Trigonal W2Cr2PN3 from first principles

W2Cr2PN3 was built from WMoN2 (P3m1; itself made from MoN by substitution) by replacing Mo by Cr, then replacing 25% of the N by P in an ordered pattern.

How was it computed?
Structure relaxed by PBE in the program VASP. Relaxed separately: the machine-learned potential PET-OMat-S.

Computing times, on virtual CPUs of a shared server
Method | k-points | One run
PBE (VASP) | 15×15×4 | 2.5 min on 2 CPUs
r2SCAN (VASP) | 15×15×4 | 7.4 min on 2 CPUs
PET-OMat-S | n/a | under 1 s on 1 CPU
One run is the wall time to compute the 8-atom cell from scratch, at fixed geometry with those k-points, plus any analysis of its bands, orbitals and charges, which differs between methods.

The density of states is a broadened average over interpolated bands, and can be 20% or more from the value at the Fermi level itself. The properties listed below are for a state with no moment on Cr. The formation energy's elemental references include orthorhombic P.

Where are the atoms?
{"space_group": "P3m1 (No. 156)", "abc_angstrom": [2.852, 2.852, 11.612], "angles": [90, 90, 120], "sites": [["P", "1b", 0.3333, 0.6667, 0.3895], ["N", "1c", 0.6667, 0.3333, 0.6392], ["N", "1c", 0.6667, 0.3333, 0.8588], ["N", "1b", 0.3333, 0.6667, 0.1088], ["Cr", "1a", 0, 0, 0.7496], ["Cr", "1a", 0, 0, 0.5357], ["W", "1a", 0, 0, 0.2346], ["W", "1a", 0, 0, 0.9838]]}

What does the calculation predict?
Method | Formation energy (eV/atom) | Volume per atom (Å³) | Bulk modulus (GPa) | Density of states within 0.4 eV of E_F (states/eV per atom)
PBE | −0.263 | 10.22 | n/a | 0.66
PET-OMat-S | −0.330 | 10.26 | 237 | n/a

It has no band gap in PBE, and the states at the Fermi level are mainly Cr d and W d.

What is known of its stability?
At 0 K, PET-OMat-S finds no imaginary vibration in a supercell of 32 atoms. Its PBE energy of mixing from WCrN2 and WCrP2 in the P3m1 structure is +108 meV/atom. That counts from a cell that was computed with no moment, though it may have one.